Relaxed structures: MgZn3O4

One point defect at a time was put into MgZn3O4: Zn vacancy (site 2 of 3); Zn interstitial. The perfect cell has 32 atoms. Its lattice was held, and the atoms relaxed.

A neutral Zn vacancy (site 2 of 3) in MgZn3O4 (Cc), 32-atom cell, spin-polarized, relaxed in r2SCAN:
31
Lattice="-6.4836 0 0.0107 0.0087 5.6146 -5.1903 0.0087 -5.6146 -5.1903" pbc="T T T"
O -0.782 -0.493 -8.379
O -4.036 -0.439 -8.415
Zn -0.807 -2.353 -7.799
Zn -4.023 -2.324 -7.841
Mg -5.647 0.468 -7.771
Zn -2.416 0.452 -7.776
O -4.039 -2.343 -5.834
O -0.808 -2.332 -5.832
O -5.675 0.445 -5.812
O -2.419 0.438 -5.798
O -0.802 3.279 -5.78
O -4.052 3.26 -5.6
Zn -5.665 -3.253 -5.186
Zn -2.42 -3.268 -5.179
Zn -4.057 -0.493 -5.152
Mg -0.795 -0.479 -5.19
Zn -5.653 2.315 -5.203
Zn -2.441 2.325 -5.222
Mg -4.04 5.148 -5.213
Zn -0.814 5.169 -5.164
O -2.219 -3.356 -3.253
O -5.862 -3.341 -3.274
O -0.816 -0.447 -3.222
O -4.06 -0.286 -3.25
O -5.679 2.332 -3.2
O -2.415 2.329 -3.218
Zn -0.779 -2.281 -2.556
Zn -5.677 0.454 -2.575
Mg -2.411 0.47 -2.579
O -5.678 0.472 -0.601
O -2.436 0.472 -0.621

A neutral Zn vacancy (site 2 of 3) in MgZn3O4 (Cc), 32-atom cell, spin-polarized, relaxed in PBEsol:
31
Lattice="-6.4779 0 0.0148 0.0119 5.6098 -5.1959 0.0119 -5.6098 -5.1959" pbc="T T T"
O -0.778 -0.487 -8.393
O -4.02 -0.445 -8.416
Zn -4.014 -2.324 -7.851
Zn -0.801 -2.344 -7.801
Mg -5.627 0.485 -7.778
Zn -2.41 0.468 -7.789
O -4.032 -2.339 -5.845
O -0.806 -2.342 -5.839
O -5.667 0.447 -5.815
O -2.415 0.439 -5.811
O -0.8 3.271 -5.795
O -4.049 3.244 -5.592
Zn -2.42 -3.268 -5.166
Zn -5.65 -3.25 -5.177
Zn -4.051 -0.486 -5.152
Mg -0.79 -0.483 -5.19
Zn -5.646 2.31 -5.198
Zn -2.44 2.321 -5.226
Mg -4.033 5.133 -5.214
Zn -0.811 5.16 -5.174
O -5.824 -3.32 -3.28
O -2.247 -3.345 -3.253
O -4.056 -0.279 -3.26
O -0.809 -0.457 -3.217
O -5.68 2.333 -3.195
O -2.405 2.336 -3.223
Zn -0.778 -2.304 -2.574
Zn -5.665 0.446 -2.577
Mg -2.409 0.469 -2.58
O -5.677 0.475 -0.6
O -2.432 0.474 -0.615

A neutral Zn interstitial in MgZn3O4 (Cc), 32-atom cell, relaxed in r2SCAN:
33
Lattice="-6.4836 0 0.0107 0.0087 5.6146 -5.1903 0.0087 -5.6146 -5.1903" pbc="T T T"
O -3.973 -0.265 -8.453
O -0.831 -0.411 -8.388
Zn -4.11 -2.249 -8.144
Zn -0.745 -2.324 -7.968
Mg -5.678 0.481 -7.797
Zn -2.37 0.242 -7.395
O -2.503 2.282 -7.44
O -4.187 -2.199 -6.195
Zn -2.478 -3.33 -6.009
O -0.766 -2.389 -5.974
O -5.704 0.423 -5.853
O -0.758 3.325 -5.649
O -4.139 3.362 -5.49
O -2.406 0.327 -5.433
Zn -5.612 -3.246 -5.276
Zn -2.429 2.348 -5.268
Mg -3.989 5.288 -5.252
Zn -4.15 -0.587 -5.165
Mg -0.716 -0.632 -5.178
Zn -5.72 2.228 -5.187
Zn -0.873 5.237 -5.204
Zn -3.335 -3.717 -3.922
O -0.748 -0.601 -3.259
O -5.672 -3.249 -3.167
O -4.152 -0.528 -3.207
O -5.694 2.245 -3.246
O -2.437 2.33 -3.182
Mg -2.423 0.356 -2.965
Zn -0.818 -2.35 -2.456
Zn -5.741 0.441 -2.545
Zn -4.258 -2.177 -2.235
O -2.402 0.276 -1.006
O -5.699 0.469 -0.586

A neutral Zn interstitial in MgZn3O4 (Cc), 32-atom cell, relaxed in PBEsol:
33
Lattice="-6.4779 0 0.0148 0.0119 5.6098 -5.1959 0.0119 -5.6098 -5.1959" pbc="T T T"
O -3.971 -0.29 -8.455
O -0.832 -0.407 -8.394
Zn -4.108 -2.25 -8.123
Zn -0.729 -2.311 -7.979
Mg -5.666 0.487 -7.803
O -2.483 2.291 -7.473
Zn -2.374 0.257 -7.415
O -4.161 -2.221 -6.164
Zn -2.45 -3.324 -6.069
O -0.749 -2.39 -5.981
O -5.688 0.422 -5.856
O -0.763 3.322 -5.645
O -4.132 3.339 -5.514
O -2.406 0.336 -5.447
Zn -5.609 -3.252 -5.257
Zn -2.429 2.344 -5.269
Mg -3.992 5.265 -5.25
Zn -4.142 -0.585 -5.165
Mg -0.712 -0.628 -5.185
Zn -5.714 2.223 -5.19
Zn -0.875 5.233 -5.197
Zn -3.309 -3.698 -3.963
O -0.747 -0.59 -3.258
O -5.682 -3.239 -3.173
O -4.152 -0.526 -3.206
O -5.683 2.243 -3.246
O -2.433 2.333 -3.17
Mg -2.424 0.354 -2.957
Zn -5.734 0.442 -2.534
Zn -0.809 -2.333 -2.447
Zn -4.251 -2.19 -2.254
O -2.406 0.288 -0.985
O -5.703 0.465 -0.578
